Relaxed structures: V7Co6

The outermost plane of Co on both faces of a (10-11) film of V7Co6 was replaced by Fe, Ni or Rh. The film has 26 atoms in its cell. They relaxed, at the in-plane lattice that an earlier step gave it.

A (10-11) film of V7Co6, about 8 Å thick, relaxed in PBEsol:
26
Lattice="8.4146 -0.0001 0 -1.2881 4.4743 0 0 0 20.5798" pbc="T T F"
Co 5.297 1.525 6.682
V 3.919 3.551 6.836
V 6.266 4.227 7.119
V 3.335 0.96 7.819
Co 0.99 1.467 7.92
Co 0.331 3.758 7.92
V 7.131 2.053 8.127
Co 5.588 0.385 8.728
Co 4.938 2.645 8.728
V 2.472 3.134 9.036
V 6.607 4.325 9.63
Co 0.216 2.485 9.875
V 1.842 0.53 10.065
V 3.996 1.151 10.515
Co 4.334 3.67 10.705
V 6.358 1.83 10.95
V 2.078 3.021 11.543
Co 0.25 1.296 11.852
Co -0.387 3.51 11.852
V 5.834 4.102 12.453
Co 4.848 0.214 12.66
Co 4.22 2.397 12.66
V 2.504 0.721 12.76
V 6.699 1.928 13.461
V 0.631 2.604 13.744
Co 0.542 0.156 13.898

A (10-11) film of V7Co6, about 8 Å thick, with Fe for the outermost Co, spin-polarized, relaxed in PBEsol (doubtful: the cells may differ in a second way, such as a distortion that only some of them made, so their differences needn't come from the stated change):
26
Lattice="8.4146 -0.0001 0 -1.2881 4.4743 0 0 0 20.2193" pbc="T T F"
Fe 5.13 1.477 6.449
V 3.451 3.416 6.789
V 6.274 4.229 6.968
V 3.318 0.955 7.657
Co 1.006 1.482 7.708
Co 0.352 3.754 7.708
V 7.126 2.051 7.946
Co 5.615 0.382 8.521
Co 4.958 2.662 8.521
V 2.472 3.134 8.941
V 6.628 4.331 9.472
Co 0.174 2.473 9.688
V 1.825 0.525 9.882
V 4.014 1.155 10.338
Co 4.377 3.683 10.532
V 6.337 1.824 10.748
V 2.079 3.021 11.278
Co 0.223 1.299 11.698
Co -0.408 3.493 11.698
V 5.839 4.104 12.273
Co 4.832 0.199 12.511
Co 4.198 2.401 12.511
V 2.52 0.726 12.563
V 6.691 1.926 13.252
V 1.099 2.739 13.431
Fe 0.708 0.204 13.77

A (10-11) film of V7Co6, about 8 Å thick, with Ni for the outermost Co, spin-polarized, relaxed in PBEsol (doubtful: the cells may differ in a second way, such as a distortion that only some of them made, so their differences needn't come from the stated change):
26
Lattice="8.4146 -0.0001 0 -1.2881 4.4743 0 0 0 20.2193" pbc="T T F"
Ni 5.319 1.531 6.439
V 3.259 3.361 6.777
V 6.223 4.214 6.988
V 3.33 0.959 7.682
Co 1.017 1.483 7.711
Co 0.362 3.759 7.711
V 7.136 2.054 7.972
Co 5.577 0.373 8.496
Co 4.921 2.649 8.496
V 2.464 3.132 8.968
V 6.622 4.329 9.473
Co 0.157 2.468 9.714
V 1.827 0.526 9.88
V 4.012 1.155 10.339
Co 4.394 3.687 10.506
V 6.343 1.826 10.747
V 2.087 3.023 11.252
Co 0.262 1.308 11.723
Co -0.371 3.506 11.723
V 5.829 4.101 12.247
Co 4.822 0.197 12.508
V 2.508 0.722 12.537
Co 4.189 2.397 12.508
V 6.742 1.941 13.231
V 1.291 2.794 13.442
Ni 0.519 0.15 13.78

A (10-11) film of V7Co6, about 8 Å thick, with Rh for the outermost Co, spin-polarized, relaxed in PBEsol (doubtful: the cells may differ in a second way, such as a distortion that only some of them made, so their differences needn't come from the stated change):
26
Lattice="8.4146 -0.0001 0 -1.2881 4.4743 0 0 0 20.2193" pbc="T T F"
Rh 5.269 1.517 6.332
V 3.445 3.414 6.729
V 6.284 4.232 6.98
V 3.291 0.947 7.677
Co 1.003 1.481 7.723
Co 0.349 3.754 7.723
V 7.143 2.056 7.954
Co 5.586 0.383 8.51
Co 4.934 2.645 8.51
V 2.468 3.133 8.933
V 6.614 4.327 9.461
Co 0.174 2.473 9.711
V 1.831 0.527 9.891
V 4.008 1.154 10.329
Co 4.376 3.682 10.508
V 6.351 1.828 10.759
V 2.083 3.022 11.286
Co 0.253 1.298 11.71
Co -0.384 3.51 11.71
V 5.822 4.099 12.265
Co 4.835 0.2 12.497
V 2.547 0.733 12.542
Co 4.201 2.401 12.497
V 6.68 1.923 13.239
V 1.105 2.741 13.491
Rh 0.57 0.164 13.888
